Relaxed structures: In2S3

In In2S3, one S atom in 18 (2-fold site) was replaced by Se, Br or Te. All runs used one cell of 30 atoms, in which the atoms and the lattice relaxed.

Se substituting for S (2-fold site) in In2S3 (I41md), 1 in 18, relaxed in r2SCAN (VASP):
30
Lattice="-7.3199 0 0 0 -7.2947 0 3.66 3.6473 17.3241" pbc="T T T"
In 0 -5.575 0.003
In 0 -1.72 0.003
S -3.66 -3.647 1.456
S 0 -5.464 2.479
S 0 -1.831 2.479
In -5.593 -3.647 2.894
In -1.727 -3.647 2.894
S -3.66 0 4.349
S -5.482 -3.647 5.37
S -1.838 -3.647 5.37
In -3.66 -5.364 5.79
In -3.66 -1.93 5.79
Se 0 0 7.047
S -3.66 -5.465 8.266
S -3.66 -1.829 8.266
In -5.373 0 8.655
In -1.947 0 8.655
S 0 -3.647 10.1
S -1.819 0 11.13
S 1.819 0 11.13
In 0 -1.722 11.544
In 0 1.722 11.544
S -3.66 -3.647 13
S 0 -1.831 14.021
S 0 1.831 14.021
In -1.726 -3.647 14.436
In 1.726 -3.647 14.436
S -3.66 0 15.883
S -1.839 -3.647 16.913
S 1.839 -3.647 16.913

Se substituting for S (2-fold site) in In2S3 (I41md), 1 in 18, relaxed in PBEsol (VASP):
30
Lattice="-7.2565 0 0 0 -7.2318 0 3.6283 3.6159 17.2338" pbc="T T T"
In 0 -5.523 0.004
In 0 -1.709 0.004
S -3.628 -3.616 1.432
S 0 -5.435 2.476
S 0 -1.796 2.476
In -5.542 -3.616 2.884
In -1.715 -3.616 2.884
S -3.628 0 4.311
S -5.455 -3.616 5.355
S -1.802 -3.616 5.355
In -3.628 -5.321 5.765
In -3.628 -1.911 5.765
Se 0 0 6.981
S -3.628 -5.398 8.235
S -3.628 -1.834 8.235
In -5.331 0 8.608
In -1.926 0 8.608
S 0 -3.616 10.021
S -1.821 0 11.078
S 1.821 0 11.078
In 0 -1.711 11.482
In 0 1.711 11.482
S -3.628 -3.616 12.911
S 0 -1.796 13.953
S 0 1.796 13.953
In -1.714 -3.616 14.362
In 1.714 -3.616 14.362
S -3.628 0 15.779
S -1.804 -3.616 16.834
S 1.804 -3.616 16.834

Br substituting for S (2-fold site) in In2S3 (I41md), 1 in 18, relaxed in r2SCAN (VASP):
30
Lattice="-7.2771 0 0 0 -7.2841 0 3.6385 3.6421 17.4433" pbc="T T T"
In 0 -5.567 0.021
In 0 -1.717 0.021
S -3.639 -3.642 1.47
S 0 -5.464 2.502
S 0 -1.821 2.502
In -5.562 -3.642 2.916
In -1.715 -3.642 2.916
S -3.639 0 4.351
S -5.454 -3.642 5.396
S -1.823 -3.642 5.396
In -3.639 -5.367 5.808
In -3.639 -1.917 5.808
Br 0 0 6.673
S -3.639 -5.476 8.287
S -3.639 -1.808 8.287
In -5.386 0 8.737
In -1.891 0 8.737
S 0 -3.642 10.226
S -1.829 0 11.261
S 1.829 0 11.261
In 0 -1.712 11.672
In 0 1.712 11.672
S -3.639 -3.642 13.121
S 0 -1.822 14.15
S 0 1.822 14.15
In -1.716 -3.642 14.568
In 1.716 -3.642 14.568
S -3.639 0 16.02
S -1.819 -3.642 17.048
S 1.819 -3.642 17.048

Br substituting for S (2-fold site) in In2S3 (I41md), 1 in 18, relaxed in PBEsol (VASP):
30
Lattice="-7.2214 0 0 0 -7.2227 0 3.6107 3.6113 17.3397" pbc="T T T"
In 0 -5.517 0.02
In 0 -1.706 0.02
S -3.611 -3.611 1.439
S 0 -5.437 2.496
S 0 -1.786 2.496
In -5.517 -3.611 2.898
In -1.705 -3.611 2.898
S -3.611 0 4.306
S -5.431 -3.611 5.373
S -1.79 -3.611 5.373
In -3.611 -5.324 5.774
In -3.611 -1.899 5.774
Br 0 0 6.658
S -3.611 -5.404 8.247
S -3.611 -1.818 8.247
In -5.336 0 8.687
In -1.885 0 8.687
S 0 -3.611 10.139
S -1.832 0 11.201
S 1.832 0 11.201
In 0 -1.702 11.601
In 0 1.702 11.601
S -3.611 -3.611 13.018
S 0 -1.788 14.073
S 0 1.788 14.073
In -1.706 -3.611 14.48
In 1.706 -3.611 14.48
S -3.611 0 15.9
S -1.787 -3.611 16.954
S 1.787 -3.611 16.954

Te substituting for S (2-fold site) in In2S3 (I41md), 1 in 18, relaxed in r2SCAN (VASP):
30
Lattice="-7.3732 0 0 0 -7.3056 0 3.6866 3.6528 17.252" pbc="T T T"
In 0 -5.585 0.006
In 0 -1.721 0.006
S -3.687 -3.653 1.469
S 0 -5.463 2.483
S 0 -1.842 2.483
In -5.634 -3.653 2.893
In -1.739 -3.653 2.893
S -3.687 0 4.359
S -5.511 -3.653 5.368
S -1.862 -3.653 5.368
In -3.687 -5.366 5.792
In -3.687 -1.94 5.792
Te 0 0 6.753
S -3.687 -5.461 8.268
S -3.687 -1.845 8.268
In -5.391 0 8.61
In -1.983 0 8.61
S 0 -3.653 10.047
S -1.818 0 11.083
S 1.818 0 11.083
In 0 -1.724 11.488
In 0 1.724 11.488
S -3.687 -3.653 12.957
S 0 -1.841 13.965
S 0 1.841 13.965
In -1.736 -3.653 14.376
In 1.736 -3.653 14.376
S -3.687 0 15.819
S -1.863 -3.653 16.854
S 1.863 -3.653 16.854

Te substituting for S (2-fold site) in In2S3 (I41md), 1 in 18, relaxed in PBEsol (VASP):
30
Lattice="-7.3003 0 0 0 -7.2424 0 3.6502 3.6212 17.154" pbc="T T T"
In 0 -5.533 0.011
In 0 -1.71 0.011
S -3.65 -3.621 1.444
S 0 -5.436 2.483
S 0 -1.806 2.483
In -5.575 -3.621 2.885
In -1.725 -3.621 2.885
S -3.65 0 4.322
S -5.48 -3.621 5.355
S -1.82 -3.621 5.355
In -3.65 -5.322 5.768
In -3.65 -1.921 5.768
Te 0 0 6.675
S -3.65 -5.392 8.236
S -3.65 -1.85 8.236
In -5.344 0 8.552
In -1.956 0 8.552
S 0 -3.621 9.959
S -1.819 0 11.021
S 1.819 0 11.021
In 0 -1.714 11.418
In 0 1.714 11.418
S -3.65 -3.621 12.859
S 0 -1.806 13.89
S 0 1.806 13.89
In -1.722 -3.621 14.296
In 1.722 -3.621 14.296
S -3.65 0 15.711
S -1.824 -3.621 16.768
S 1.824 -3.621 16.768
